Relaxed structures: Ta6VRu

In Ta6VRu, one Ru atom in 4 was replaced by Fe, Cu or Ag. All runs used one cell of 32 atoms, in which the atoms and the lattice relaxed.

Fe substituting for Ru in Ta6VRu (I4/mmm), 1 in 4, relaxed in r2SCAN:
{"group": "I4/mmm", "cell": {"a": 6.399, "c": 26.097}, "sites": [["Fe", "2a", 0, 0, 0], ["Ru", "2b", 0, 0, 0.5], ["Ru", "4d", 0, 0.5, 0.25], ["Ta", "4e", 0, 0, 0.1267], ["Ta", "4e", 0, 0, 0.3734], ["Ta", "8g", 0, 0.5, 0.1226], ["Ta", "16m", 0.248, 0.248, 0.0587], ["Ta", "16m", 0.25, 0.25, 0.3096], ["V", "4c", 0, 0.5, 0], ["V", "4e", 0, 0, 0.25]]}

Fe substituting for Ru in Ta6VRu (I4/mmm), 1 in 4, relaxed in PBEsol:
{"group": "I4/mmm", "cell": {"a": 6.367, "c": 25.834}, "sites": [["Fe", "2a", 0, 0, 0], ["Ru", "2b", 0, 0, 0.5], ["Ru", "4d", 0, 0.5, 0.25], ["Ta", "4e", 0, 0, 0.1264], ["Ta", "4e", 0, 0, 0.3737], ["Ta", "8g", 0, 0.5, 0.1228], ["Ta", "16m", 0.248, 0.248, 0.059], ["Ta", "16m", 0.25, 0.25, 0.3099], ["V", "4c", 0, 0.5, 0], ["V", "4e", 0, 0, 0.25]]}

Fe substituting for Ru in Ta6VRu (I4/mmm), 1 in 4, relaxed in HSE06:
{"group": "I4/mmm", "cell": {"a": 6.379, "c": 26.261}, "sites": [["Fe", "2a", 0, 0, 0], ["Ru", "2b", 0, 0, 0.5], ["Ru", "4d", 0, 0.5, 0.25], ["Ta", "4e", 0, 0, 0.1271], ["Ta", "4e", 0, 0, 0.3729], ["Ta", "8g", 0, 0.5, 0.1224], ["Ta", "16m", 0.2481, 0.2481, 0.0581], ["Ta", "16m", 0.2499, 0.2499, 0.3089], ["V", "4c", 0, 0.5, 0], ["V", "4e", 0, 0, 0.25]]}

Cu substituting for Ru in Ta6VRu (I4/mmm), 1 in 4, relaxed in r2SCAN:
{"group": "I4/mmm", "cell": {"a": 6.412, "c": 26.127}, "sites": [["Cu", "2a", 0, 0, 0], ["Ru", "2b", 0, 0, 0.5], ["Ru", "4d", 0, 0.5, 0.25], ["Ta", "4e", 0, 0, 0.1265], ["Ta", "4e", 0, 0, 0.372], ["Ta", "8g", 0, 0.5, 0.1228], ["Ta", "16m", 0.2479, 0.2479, 0.4405], ["Ta", "16m", 0.2495, 0.2495, 0.1905], ["V", "4c", 0, 0.5, 0], ["V", "4e", 0, 0, 0.2505]]}

Cu substituting for Ru in Ta6VRu (I4/mmm), 1 in 4, relaxed in PBEsol:
{"group": "I4/mmm", "cell": {"a": 6.384, "c": 25.827}, "sites": [["Cu", "2a", 0, 0, 0], ["Ru", "2b", 0, 0, 0.5], ["Ru", "4d", 0, 0.5, 0.25], ["Ta", "4e", 0, 0, 0.1262], ["Ta", "4e", 0, 0, 0.3722], ["Ta", "8g", 0, 0.5, 0.123], ["Ta", "16m", 0.248, 0.248, 0.4403], ["Ta", "16m", 0.2494, 0.2494, 0.1902], ["V", "4c", 0, 0.5, 0], ["V", "4e", 0, 0, 0.2503]]}

Cu substituting for Ru in Ta6VRu (I4/mmm), 1 in 4, relaxed in HSE06:
{"group": "I4/mmm", "cell": {"a": 6.385, "c": 26.353}, "sites": [["Cu", "2a", 0, 0, 0], ["Ru", "2b", 0, 0, 0.5], ["Ru", "4d", 0, 0.5, 0.25], ["Ta", "4e", 0, 0, 0.1272], ["Ta", "4e", 0, 0, 0.3715], ["Ta", "8g", 0, 0.5, 0.1229], ["Ta", "16m", 0.2472, 0.2472, 0.4409], ["Ta", "16m", 0.2497, 0.2497, 0.1914], ["V", "4c", 0, 0.5, 0], ["V", "4e", 0, 0, 0.2509]]}

Ag substituting for Ru in Ta6VRu (I4/mmm), 1 in 4, relaxed in r2SCAN:
{"group": "I4/mmm", "cell": {"a": 6.44, "c": 26.115}, "sites": [["Ag", "2a", 0, 0, 0], ["Ru", "2b", 0, 0, 0.5], ["Ru", "4d", 0, 0.5, 0.25], ["Ta", "4e", 0, 0, 0.1268], ["Ta", "4e", 0, 0, 0.371], ["Ta", "8g", 0, 0.5, 0.1233], ["Ta", "16m", 0.244, 0.244, 0.4391], ["Ta", "16m", 0.2492, 0.2492, 0.1906], ["V", "4c", 0, 0.5, 0], ["V", "4e", 0, 0, 0.2506]]}

Ag substituting for Ru in Ta6VRu (I4/mmm), 1 in 4, relaxed in PBEsol:
{"group": "I4/mmm", "cell": {"a": 6.408, "c": 25.849}, "sites": [["Ag", "2a", 0, 0, 0], ["Ru", "2b", 0, 0, 0.5], ["Ru", "4d", 0, 0.5, 0.25], ["Ta", "4e", 0, 0, 0.1265], ["Ta", "4e", 0, 0, 0.3711], ["Ta", "8g", 0, 0.5, 0.1234], ["Ta", "16m", 0.2442, 0.2442, 0.439], ["Ta", "16m", 0.2491, 0.2491, 0.1903], ["V", "4c", 0, 0.5, 0], ["V", "4e", 0, 0, 0.2503]]}

Ag substituting for Ru in Ta6VRu (I4/mmm), 1 in 4, relaxed in HSE06:
{"group": "I4/mmm", "cell": {"a": 6.415, "c": 26.315}, "sites": [["Ag", "2a", 0, 0, 0], ["Ru", "2b", 0, 0, 0.5], ["Ru", "4d", 0, 0.5, 0.25], ["Ta", "4e", 0, 0, 0.1272], ["Ta", "4e", 0, 0, 0.3706], ["Ta", "8g", 0, 0.5, 0.1232], ["Ta", "16m", 0.2435, 0.2435, 0.4396], ["Ta", "16m", 0.2494, 0.2494, 0.1914], ["V", "4c", 0, 0.5, 0], ["V", "4e", 0, 0, 0.2511]]}

Ag substituting for Ru in Ta6VRu (I4/mmm), 1 in 4, relaxed in HISS:
{"group": "I4/mmm", "cell": {"a": 6.39, "c": 26.48}, "sites": [["Ag", "2a", 0, 0, 0], ["Ru", "2b", 0, 0, 0.5], ["Ru", "4d", 0, 0.5, 0.25], ["Ta", "4e", 0, 0, 0.1273], ["Ta", "4e", 0, 0, 0.3707], ["Ta", "8g", 0, 0.5, 0.1234], ["Ta", "16m", 0.2432, 0.2432, 0.4402], ["Ta", "16m", 0.2495, 0.2495, 0.1921], ["V", "4c", 0, 0.5, 0], ["V", "4e", 0, 0, 0.2519]]}
